Orthorhombic Zr2TiIr2In3 from first principles

The starting structure is a calculated one from the Open Quantum Materials Database.

Method
r2SCAN: meta-GGA DFT (our DFT code), gave the structure
HSE06: hybrid DFT (our DFT code), relaxed for itself
PBEsol: plane-wave DFT (our DFT code), relaxed for itself
PET-OMat-S: machine-learned potential, relaxed for itself

Computing times, on virtual CPUs of a shared AMD EPYC server
Method | k-points | One run
r2SCAN (our DFT code) | 11×5×5 | 1.9 min on 1 CPU
r2SCAN (GPAW) | 11×5×5 | not given
PBEsol (our DFT code) | 11×5×5 | 64 s on 1 CPU
v2-sregTM (VASP) | 11×5×5 | not given
r2SCAN (our DFT code, second run) | 11×5×5 | 71 s on 1 CPU
HSE06 (our DFT code) | 9×4×4 | 86 s on 4 CPUs
HSE03 (our DFT code) | 9×4×4 | 84 s on 4 CPUs
PET-OMat-S | n/a | under 1 s on 1 CPU
PBEsol+DMFT (w2dynamics) | 10×6×6 | not given
One run is the wall time to compute the 8-atom cell from scratch, at fixed geometry with those k-points, plus any analysis of its bands, orbitals and charges, which differs between methods. DMFT's k-points and times are for primitive cells, which can have fewer atoms, and one run covers its bands and all the iterations of its loop.

HSE06 tends to make a metal's bands too wide and its moments too large, so a GGA is often nearer to measurement. The density of states is a broadened average over interpolated bands, and can be 20% or more from the value at the Fermi level itself.

Structure
{"space_group": "Amm2 (No. 38)", "abc_angstrom": [3.19, 12.992, 7.462], "angles": [90, 90, 90], "sites": [["Ti", "2a", 0, 0, 0.3686], ["Zr", "4d", 0, 0.2105, 0.0006], ["In", "2b", 0.5, 0, 0.0271], ["In", "4e", 0.5, 0.3862, 0.1726], ["Ir", "4e", 0.5, 0.1608, 0.2945]]}

Properties
Method | Formation energy (eV/atom) | Volume per atom (Å³) | Bulk modulus (GPa) | Density of states at E_F (states/eV per atom)
r2SCAN | −0.677 | 19.33 | n/a | 0.29
HSE06 | −0.712 | 19.16 | n/a | 0.18
PBEsol | −0.592 | 18.88 | n/a | 0.37
PET-OMat-S | −0.560 | 19.55 | 123 | n/a

It has no band gap in r2SCAN, and the states at the Fermi level are mainly Zr d, Ti d and Ir d. It has none in HSE06 or HSE03 either. With 15×7×7 k-points in place of 11×5×5, r2SCAN gives a density of states at E_F of 0.33 states/eV per atom. Dynamical mean-field theory (PBEsol+DMFT in w2dynamics; U = 3.7 eV and J = 0.57 eV on Ti d) describes the paramagnet at 600 K. Such results depend on U and J. The paramagnet is a Fermi liquid. It has a mass enhancement of 1.0 and no large unscreened d moment.

Stability
At 0 K, PET-OMat-S finds no imaginary vibration in a supercell of 32 atoms.